Relaxed structures: TiTaN

Films of TiTaN with (100) faces were cut to different thicknesses. Each has the bulk's composition, and bare surfaces. Indices refer to the conventional cell of the ordered crystal (Cmmm). On the tetragonal axes of the simpler crystal in which Ti and Ta aren't told apart, (100) is of the type {110}. The in-plane lattice was held at the bulk's, and all atoms relaxed.

The (100) surface of TiTaN (Cmmm), 3.5 Å film, relaxed in PBE (VASP):
6
Lattice="7.2475 0 0 0 3.0731 0 0 0 15.8623" pbc="T T F"
Ti 0 0 6.601
N 3.624 0 7.931
N 0 1.537 7.931
Ta 2.13 1.537 7.931
Ta 5.118 1.537 7.931
Ti 0 0 9.261

The (100) surface of TiTaN (Cmmm), 7.0 Å film, relaxed in PBE (VASP):
12
Lattice="7.2475 0 0 0 3.0731 0 0 0 19.3669" pbc="T T F"
Ti 0 0 6.634
N 3.624 0 7.793
N 0 1.537 7.937
Ta 2.14 1.537 7.977
Ta 5.107 1.537 7.977
Ti 0 0 9.363
Ti 3.624 0 10.004
Ta 1.484 1.537 11.39
N 3.624 1.537 11.43
Ta 5.764 1.537 11.39
N 0 0 11.574
Ti 3.624 0 12.733

The (100) surface of TiTaN (Cmmm), 10.5 Å film, relaxed in PBE (VASP):
18
Lattice="7.2475 0 0 0 3.0731 0 0 0 22.8716" pbc="T T F"
Ti 0 0 6.634
N 3.624 0 7.79
N 0 1.537 7.922
Ta 2.142 1.537 7.989
Ta 5.105 1.537 7.989
Ti 0 0 9.365
Ti 3.624 0 10.007
N 0 0 11.436
Ta 1.529 1.537 11.436
N 3.624 1.537 11.436
Ta 5.719 1.537 11.436
Ti 3.624 0 12.865
Ti 0 0 13.506
N 0 1.537 14.95
Ta 2.142 1.537 14.882
Ta 5.105 1.537 14.882
N 3.624 0 15.081
Ti 0 0 16.238

The (100) surface of TiTaN (Cmmm), 14.0 Å film, relaxed in PBE (VASP):
24
Lattice="7.2475 0 0 0 3.0731 0 0 0 26.3762" pbc="T T F"
Ti 0 0 6.636
N 3.624 0 7.786
N 0 1.537 7.932
Ta 2.142 1.537 7.988
Ta 5.105 1.537 7.988
Ti 0 0 9.369
Ti 3.624 0 10.009
N 0 0 11.436
N 3.624 1.537 11.422
Ta 1.531 1.537 11.453
Ta 5.717 1.537 11.453
Ti 3.624 0 12.864
Ti 0 0 13.512
N 3.624 0 14.941
Ta 2.093 1.537 14.923
Ta 5.155 1.537 14.923
N 0 1.537 14.954
Ti 0 0 16.367
Ti 3.624 0 17.007
Ta 1.481 1.537 18.388
N 3.624 1.537 18.444
Ta 5.766 1.537 18.388
N 0 0 18.59
Ti 3.624 0 19.74
